Hexagonal IrPtAu2 from first principles

This crystal was modelled from PtAu (R-3m) by relaxing it anew from a structure of space group P-6m2, then making a 1 + 1 superlattice of Pt and Pd (0001) planes, then replacing Pd by Ir.

How was it computed?
We optimised the atoms and lattice with plane-wave LDA in VASP, keeping the symmetry. For comparison we relaxed it with the machine-learned potential MACE-MPA-0, r2SCAN (our DFT code) and PBE (our DFT code).

Computing times, on virtual CPUs of a shared Intel Xeon (Granite Rapids) server
Method | k-points | One run
LDA (VASP) | 15×15×4 | not given
PBE (our DFT code) | 15×15×4 | 22 s on 1 CPU
r2SCAN (our DFT code) | 15×15×4 | 47 s on 1 CPU
MACE-MPA-0 | n/a | under 1 s on 1 CPU
One run is the wall time to compute the 4-atom cell from scratch, at fixed geometry with those k-points, plus any analysis of its bands, orbitals and charges, which differs between methods.

The density of states is a broadened average over interpolated bands, and can be 20% or more from the value at the Fermi level itself. The Fermi velocity is from interpolated bands, which at times puts it 10 to 20% too low.

What does the calculation predict?
Property | LDA | MACE-MPA-0 | r2SCAN | PBE
Formation energy (eV/atom) | 0.253 | 0.244 | 0.267 | 0.255
Volume per atom (Å³) | 15.57 | 16.41 | 16.13 | 16.50
Bulk modulus (GPa) | n/a | 194 | n/a | n/a
Density of states at E_F (states/eV per atom) | 1.26 | n/a | 1.15 | 1.26
Mean Fermi velocity (10⁵ m/s) | 3.1 | n/a | 3.3 | 3.1

It has no band gap in LDA.

What is known of its stability?
At 0 K, MACE-MPA-0 finds no imaginary vibration in a supercell of 64 atoms. In LDA it is unstable against its elements.

Where are the atoms?
data_IrPtAu2
_symmetry_space_group_name_H-M 'P-6m2'
_symmetry_Int_Tables_number 187
_cell_length_a 2.752
_cell_length_b 2.752
_cell_length_c 9.496
_cell_angle_alpha 90
_cell_angle_beta 90
_cell_angle_gamma 120
loop_
_atom_site_label
_atom_site_fract_x
_atom_site_fract_y
_atom_site_fract_z
Ir1 0.6667 0.3333 0
Pt1 0.6667 0.3333 0.5
Au1 0 0 0.248